Relaxed structures: MgYNi4

In MgYNi4, every Ni atom was replaced by Co, Pd or Pt. Each began in the structure of MgYNi4, and the atoms and the lattice relaxed within its symmetry.

MgYNi4 (F-43m), relaxed in HSEsol (our DFT code):
{"group": "F-43m", "cell": {"a": 6.874}, "sites": [["Mg", "4c", 0.25, 0.25, 0.25], ["Ni", "16e", 0.1238, 0.1238, 0.6238], ["Y", "4a", 0, 0, 0]]}

MgYNi4 (F-43m), relaxed in HSE06 (our DFT code):
{"group": "F-43m", "cell": {"a": 6.948}, "sites": [["Mg", "4c", 0.25, 0.25, 0.25], ["Ni", "16e", 0.1238, 0.1238, 0.6238], ["Y", "4a", 0, 0, 0]]}

MgYCo4 (F-43m), spin-polarized, relaxed in PBEsol (our DFT code):
{"group": "F-43m", "cell": {"a": 6.914}, "sites": [["Co", "16e", 0.1243, 0.1243, 0.6243], ["Mg", "4c", 0.25, 0.25, 0.25], ["Y", "4a", 0, 0, 0]]}

MgYCo4 (F-43m), spin-polarized, relaxed in LDA (VASP) (doubtful):
{"group": "F-43m", "cell": {"a": 6.782}, "sites": [["Co", "16e", 0.1244, 0.1244, 0.6244], ["Mg", "4c", 0.25, 0.25, 0.25], ["Y", "4a", 0, 0, 0]]}

MgYCo4 (F-43m), spin-polarized, relaxed in mBEEF (VASP):
{"group": "F-43m", "cell": {"a": 7.0}, "sites": [["Co", "16e", 0.1268, 0.1268, 0.6268], ["Mg", "4c", 0.25, 0.25, 0.25], ["Y", "4a", 0, 0, 0]]}

MgYCo4 (F-43m), spin-polarized, relaxed in HSEsol (our DFT code):
{"group": "F-43m", "cell": {"a": 7.056}, "sites": [["Co", "16e", 0.1277, 0.1277, 0.6277], ["Mg", "4c", 0.25, 0.25, 0.25], ["Y", "4a", 0, 0, 0]]}

MgYPd4 (F-43m), relaxed in LDA (VASP):
{"group": "F-43m", "cell": {"a": 7.398}, "sites": [["Mg", "4c", 0.25, 0.25, 0.25], ["Pd", "16e", 0.1244, 0.1244, 0.6244], ["Y", "4a", 0, 0, 0]]}

MgYPd4 (F-43m), relaxed in r2SCAN (our DFT code):
{"group": "F-43m", "cell": {"a": 7.522}, "sites": [["Mg", "4c", 0.25, 0.25, 0.25], ["Pd", "16e", 0.1244, 0.1244, 0.6244], ["Y", "4a", 0, 0, 0]]}

MgYPd4 (F-43m), relaxed in mBEEF (VASP):
{"group": "F-43m", "cell": {"a": 7.487}, "sites": [["Mg", "4c", 0.25, 0.25, 0.25], ["Pd", "16e", 0.1244, 0.1244, 0.6244], ["Y", "4a", 0, 0, 0]]}

MgYPd4 (F-43m), relaxed in HSEsol (our DFT code):
{"group": "F-43m", "cell": {"a": 7.457}, "sites": [["Mg", "4c", 0.25, 0.25, 0.25], ["Pd", "16e", 0.1245, 0.1245, 0.6245], ["Y", "4a", 0, 0, 0]]}

MgYPd4 (F-43m), relaxed in HSE06 (our DFT code):
{"group": "F-43m", "cell": {"a": 7.531}, "sites": [["Mg", "4c", 0.25, 0.25, 0.25], ["Pd", "16e", 0.1245, 0.1245, 0.6245], ["Y", "4a", 0, 0, 0]]}

MgYPt4 (F-43m), relaxed in LDA (VASP):
{"group": "F-43m", "cell": {"a": 7.462}, "sites": [["Mg", "4c", 0.25, 0.25, 0.25], ["Pt", "16e", 0.1244, 0.1244, 0.6244], ["Y", "4a", 0, 0, 0]]}

MgYPt4 (F-43m), relaxed in r2SCAN (our DFT code):
{"group": "F-43m", "cell": {"a": 7.544}, "sites": [["Mg", "4c", 0.25, 0.25, 0.25], ["Pt", "16e", 0.1243, 0.1243, 0.6243], ["Y", "4a", 0, 0, 0]]}

MgYPt4 (F-43m), relaxed in mBEEF (VASP):
{"group": "F-43m", "cell": {"a": 7.457}, "sites": [["Mg", "4c", 0.25, 0.25, 0.25], ["Pt", "16e", 0.1242, 0.1242, 0.6242], ["Y", "4a", 0, 0, 0]]}

MgYPt4 (F-43m), relaxed in HSEsol (our DFT code):
{"group": "F-43m", "cell": {"a": 7.475}, "sites": [["Mg", "4c", 0.25, 0.25, 0.25], ["Pt", "16e", 0.1243, 0.1243, 0.6243], ["Y", "4a", 0, 0, 0]]}

MgYPt4 (F-43m), relaxed in HSE06 (our DFT code):
{"group": "F-43m", "cell": {"a": 7.531}, "sites": [["Mg", "4c", 0.25, 0.25, 0.25], ["Pt", "16e", 0.1243, 0.1243, 0.6243], ["Y", "4a", 0, 0, 0]]}

MgYPt4 (F-43m), held on the lattice of MgYNi4, relaxed in PBEsol (our DFT code):
{"group": "F-43m", "cell": {"a": 6.905}, "sites": [["Mg", "4c", 0.25, 0.25, 0.25], ["Pt", "16e", 0.1245, 0.1245, 0.6245], ["Y", "4a", 0, 0, 0]]}

MgYPt4 (F-43m), held on the lattice of MgYNi4, relaxed in LDA (VASP):
{"group": "F-43m", "cell": {"a": 6.827}, "sites": [["Mg", "4c", 0.25, 0.25, 0.25], ["Pt", "16e", 0.1245, 0.1245, 0.6245], ["Y", "4a", 0, 0, 0]]}

MgYPt4 (F-43m), held on the lattice of MgYNi4, relaxed in r2SCAN (our DFT code):
{"group": "F-43m", "cell": {"a": 6.941}, "sites": [["Mg", "4c", 0.25, 0.25, 0.25], ["Pt", "16e", 0.1245, 0.1245, 0.6245], ["Y", "4a", 0, 0, 0]]}

MgYPt4 (F-43m), held on the lattice of MgYNi4, relaxed in mBEEF (VASP):
{"group": "F-43m", "cell": {"a": 6.93}, "sites": [["Mg", "4c", 0.25, 0.25, 0.25], ["Pt", "16e", 0.1244, 0.1244, 0.6244], ["Y", "4a", 0, 0, 0]]}

MgYPt4 (F-43m), held on the lattice of MgYNi4, relaxed in HSEsol (our DFT code):
{"group": "F-43m", "cell": {"a": 6.874}, "sites": [["Mg", "4c", 0.25, 0.25, 0.25], ["Pt", "16e", 0.1245, 0.1245, 0.6245], ["Y", "4a", 0, 0, 0]]}

MgYPt4 (F-43m), held on the lattice of MgYNi4, relaxed in HSE06 (our DFT code):
{"group": "F-43m", "cell": {"a": 6.948}, "sites": [["Mg", "4c", 0.25, 0.25, 0.25], ["Pt", "16e", 0.1245, 0.1245, 0.6245], ["Y", "4a", 0, 0, 0]]}
